Relaxed structures from a DFT study of ZnO (P63mc) with Sr on 6.25% of the Zn sites (2.6×10²¹ cm⁻³); periodic array of neutral dopants, at the undoped r2SCAN lattice

They can include metastable forms, forms that only their symmetry keeps from distorting, and reference structures, such as a clean host or a free molecule. Many lattices were held, and may come from another functional.

A doped cell (SrZn15O16), relaxed in r2SCAN on the undoped crystal's lattice:
{"group": "P3m1", "cell": {"a": 6.471, "c": 10.423}, "sites": [["O", "1b", "1/3", "2/3", 0.4313], ["O", "1b", "1/3", "2/3", 0.9448], ["O", "1c", "2/3", "1/3", 0.239], ["O", "1c", "2/3", "1/3", 0.6857], ["O", "3d", 0.1647, 0.3295, 0.1863], ["O", "3d", 0.1707, 0.3413, 0.6872], ["O", "3d", 0.3024, 0.1512, 0.9243], ["O", "3d", 0.3257, 0.1629, 0.4477], ["Sr", "1c", "2/3", "1/3", 0.0162], ["Zn", "1b", "1/3", "2/3", 0.2427], ["Zn", "1b", "1/3", "2/3", 0.754], ["Zn", "1c", "2/3", "1/3", 0.4935], ["Zn", "3d", 0.1635, 0.327, 0.9943], ["Zn", "3d", 0.1706, 0.3412, 0.5011], ["Zn", "3d", 0.3208, 0.1604, 0.2611], ["Zn", "3d", 0.3304, 0.1652, 0.7394]]}
